Trigonal SrCdPI from first principles

SrCdPI was derived from SrCdSbI (R-3m) by replacing Sb by P.

The geometry is from r2SCAN+D3(BJ) (our DFT code, 500 eV cutoff) under symmetry constraints. Values from the hybrid HSE06+D3(BJ) (our DFT code) and rVV10 (our DFT code) follow a separate relaxation.

Computing times, on virtual CPUs of a shared AMD EPYC server
Method | k-points | One run
r2SCAN+D3(BJ) (our DFT code) | 6×6×6 | 53 s on 1 CPU
rVV10 (our DFT code) | 6×6×6 | 39 s on 1 CPU
r2SCAN+rVV10 (VASP) | 6×6×6 | not given
PBEsol0 (VASP) | 3×3×3 | not given
HSE06+D3(BJ) (our DFT code) | 4×4×4 | 53 s on 2 CPUs
One run is the wall time to compute the 8-atom cell from scratch, at fixed geometry with those k-points, plus any analysis of its bands, orbitals and charges, which differs between methods. Semilocal runs correct the energies, forces and stresses of HSE06+D3(BJ) (our DFT code) for a coarse k-mesh, and a single run's time leaves them out.

Spin-orbit coupling is left out of the properties listed below, though the crystal holds I. The formation energy's elemental references include the I2 molecule and orthorhombic P. HSE06+D3(BJ) (our DFT code): In tests on layered crystals, this functional made a layer's own lattice about 1% too small, and put the layers about 3% too close. The HSE06+D3(BJ) k-mesh is coarse, which can put its gap about 0.05 eV off.

Band gap (eV): r2SCAN+D3(BJ) gives 1.43, HSE06+D3(BJ) gives 1.98, rVV10 gives 0.91
Formation energy (eV/atom): r2SCAN+D3(BJ) gives −1.275, HSE06+D3(BJ) gives −1.270, rVV10 gives −1.140
Volume per atom (Å³): r2SCAN+D3(BJ) gives 30.79, HSE06+D3(BJ) gives 29.33, rVV10 gives 31.41
Bulk modulus (GPa): rVV10 gives 28

In r2SCAN+D3(BJ) the gap is direct; the valence edge is mainly P p; the conduction edge is mainly Cd s. The hybrid PBEsol0 in the program VASP disagrees on the band gap, giving 2.58 eV. VdW-DF2 in the program VASP disagrees on the volume per atom, giving 34.02 Å³. RPA@r2SCAN in the program VASP has no result, as its k-meshes sample the bands too unevenly.

At 0 K, r2SCAN+D3(BJ) finds no imaginary vibration at the zone centre.

The crystal is trigonal (R-3m). Its primitive cell in extended XYZ format, in Å:
8
Lattice="2.2066 3.822 0 -2.2066 3.822 0 0 -2.548 14.6022" pbc="T T T"
Sr 0 0 3.588
Sr 0 5.096 11.014
Cd 0 0 13.629
Cd 0 5.096 0.973
P 0 2.548 1.766
P 0 2.548 12.836
I 0 0 9.04
I 0 5.096 5.562